Relaxed structures: Ti3GaN2

Hydrostatic pressure was applied to Ti3GaN2. The atoms and the lattice relaxed at each pressure.

Ti3GaN2 (P63/mmc), relaxed in PBEsol:
{"group": "P6_3/mmc", "cell": {"a": 2.983, "c": 17.977}, "sites": [["Ga", "2b", 0, 0, 0.25], ["N", "4f", "1/3", "2/3", 0.5688], ["Ti", "2a", 0, 0, 0], ["Ti", "4f", "1/3", "2/3", 0.1301]]}

Ti3GaN2 (P63/mmc), relaxed in HISS:
{"group": "P6_3/mmc", "cell": {"a": 2.961, "c": 18.088}, "sites": [["Ga", "2b", 0, 0, 0.25], ["N", "4f", "1/3", "2/3", 0.5682], ["Ti", "2a", 0, 0, 0], ["Ti", "4f", "1/3", "2/3", 0.1309]]}

Ti3GaN2 (P63/mmc), relaxed in HSE06:
{"group": "P6_3/mmc", "cell": {"a": 2.977, "c": 18.127}, "sites": [["Ga", "2b", 0, 0, 0.25], ["N", "4f", "1/3", "2/3", 0.5683], ["Ti", "2a", 0, 0, 0], ["Ti", "4f", "1/3", "2/3", 0.1304]]}

Ti3GaN2 (P63/mmc), at 2.5 GPa, relaxed in r2SCAN:
{"group": "P6_3/mmc", "cell": {"a": 2.985, "c": 18.047}, "sites": [["Ga", "2b", 0, 0, 0.25], ["N", "4f", "1/3", "2/3", 0.5687], ["Ti", "2a", 0, 0, 0], ["Ti", "4f", "1/3", "2/3", 0.1312]]}

Ti3GaN2 (P63/mmc), at 2.5 GPa, relaxed in PBEsol:
{"group": "P6_3/mmc", "cell": {"a": 2.97, "c": 17.907}, "sites": [["Ga", "2b", 0, 0, 0.25], ["N", "4f", "1/3", "2/3", 0.5689], ["Ti", "2a", 0, 0, 0], ["Ti", "4f", "1/3", "2/3", 0.1305]]}

Ti3GaN2 (P63/mmc), at 2.5 GPa, relaxed in HISS:
{"group": "P6_3/mmc", "cell": {"a": 2.95, "c": 18.022}, "sites": [["Ga", "2b", 0, 0, 0.25], ["N", "4f", "1/3", "2/3", 0.5682], ["Ti", "2a", 0, 0, 0], ["Ti", "4f", "1/3", "2/3", 0.1313]]}

Ti3GaN2 (P63/mmc), at 2.5 GPa, relaxed in HSE06:
{"group": "P6_3/mmc", "cell": {"a": 2.964, "c": 18.061}, "sites": [["Ga", "2b", 0, 0, 0.25], ["N", "4f", "1/3", "2/3", 0.5684], ["Ti", "2a", 0, 0, 0], ["Ti", "4f", "1/3", "2/3", 0.1308]]}

Ti3GaN2 (P63/mmc), at 5 GPa, relaxed in r2SCAN:
{"group": "P6_3/mmc", "cell": {"a": 2.973, "c": 17.982}, "sites": [["Ga", "2b", 0, 0, 0.25], ["N", "4f", "1/3", "2/3", 0.5688], ["Ti", "2a", 0, 0, 0], ["Ti", "4f", "1/3", "2/3", 0.1316]]}

Ti3GaN2 (P63/mmc), at 5 GPa, relaxed in PBEsol:
{"group": "P6_3/mmc", "cell": {"a": 2.958, "c": 17.841}, "sites": [["Ga", "2b", 0, 0, 0.25], ["N", "4f", "1/3", "2/3", 0.569], ["Ti", "2a", 0, 0, 0], ["Ti", "4f", "1/3", "2/3", 0.1309]]}

Ti3GaN2 (P63/mmc), at 5 GPa, relaxed in HISS:
{"group": "P6_3/mmc", "cell": {"a": 2.94, "c": 17.959}, "sites": [["Ga", "2b", 0, 0, 0.25], ["N", "4f", "1/3", "2/3", 0.5683], ["Ti", "2a", 0, 0, 0], ["Ti", "4f", "1/3", "2/3", 0.1316]]}

Ti3GaN2 (P63/mmc), at 5 GPa, relaxed in HSE06:
{"group": "P6_3/mmc", "cell": {"a": 2.953, "c": 17.998}, "sites": [["Ga", "2b", 0, 0, 0.25], ["N", "4f", "1/3", "2/3", 0.5685], ["Ti", "2a", 0, 0, 0], ["Ti", "4f", "1/3", "2/3", 0.1312]]}

Ti3GaN2 (P63/mmc), at 7.5 GPa, relaxed in r2SCAN:
{"group": "P6_3/mmc", "cell": {"a": 2.961, "c": 17.92}, "sites": [["Ga", "2b", 0, 0, 0.25], ["N", "4f", "1/3", "2/3", 0.5689], ["Ti", "2a", 0, 0, 0], ["Ti", "4f", "1/3", "2/3", 0.1319]]}

Ti3GaN2 (P63/mmc), at 7.5 GPa, relaxed in PBEsol:
{"group": "P6_3/mmc", "cell": {"a": 2.947, "c": 17.778}, "sites": [["Ga", "2b", 0, 0, 0.25], ["N", "4f", "1/3", "2/3", 0.5691], ["Ti", "2a", 0, 0, 0], ["Ti", "4f", "1/3", "2/3", 0.1313]]}

Ti3GaN2 (P63/mmc), at 7.5 GPa, relaxed in HISS:
{"group": "P6_3/mmc", "cell": {"a": 2.93, "c": 17.899}, "sites": [["Ga", "2b", 0, 0, 0.25], ["N", "4f", "1/3", "2/3", 0.5684], ["Ti", "2a", 0, 0, 0], ["Ti", "4f", "1/3", "2/3", 0.1319]]}

Ti3GaN2 (P63/mmc), at 7.5 GPa, relaxed in HSE06:
{"group": "P6_3/mmc", "cell": {"a": 2.942, "c": 17.938}, "sites": [["Ga", "2b", 0, 0, 0.25], ["N", "4f", "1/3", "2/3", 0.5685], ["Ti", "2a", 0, 0, 0], ["Ti", "4f", "1/3", "2/3", 0.1315]]}

Ti3GaN2 (P63/mmc), at 10 GPa, relaxed in r2SCAN:
{"group": "P6_3/mmc", "cell": {"a": 2.95, "c": 17.862}, "sites": [["Ga", "2b", 0, 0, 0.25], ["N", "4f", "1/3", "2/3", 0.5689], ["Ti", "2a", 0, 0, 0], ["Ti", "4f", "1/3", "2/3", 0.1322]]}

Ti3GaN2 (P63/mmc), at 10 GPa, relaxed in PBEsol:
{"group": "P6_3/mmc", "cell": {"a": 2.936, "c": 17.719}, "sites": [["Ga", "2b", 0, 0, 0.25], ["N", "4f", "1/3", "2/3", 0.5692], ["Ti", "2a", 0, 0, 0], ["Ti", "4f", "1/3", "2/3", 0.1316]]}

Ti3GaN2 (P63/mmc), at 10 GPa, relaxed in HISS:
{"group": "P6_3/mmc", "cell": {"a": 2.92, "c": 17.842}, "sites": [["Ga", "2b", 0, 0, 0.25], ["N", "4f", "1/3", "2/3", 0.5684], ["Ti", "2a", 0, 0, 0], ["Ti", "4f", "1/3", "2/3", 0.1321]]}

Ti3GaN2 (P63/mmc), at 10 GPa, relaxed in HSE06:
{"group": "P6_3/mmc", "cell": {"a": 2.932, "c": 17.881}, "sites": [["Ga", "2b", 0, 0, 0.25], ["N", "4f", "1/3", "2/3", 0.5686], ["Ti", "2a", 0, 0, 0], ["Ti", "4f", "1/3", "2/3", 0.1318]]}
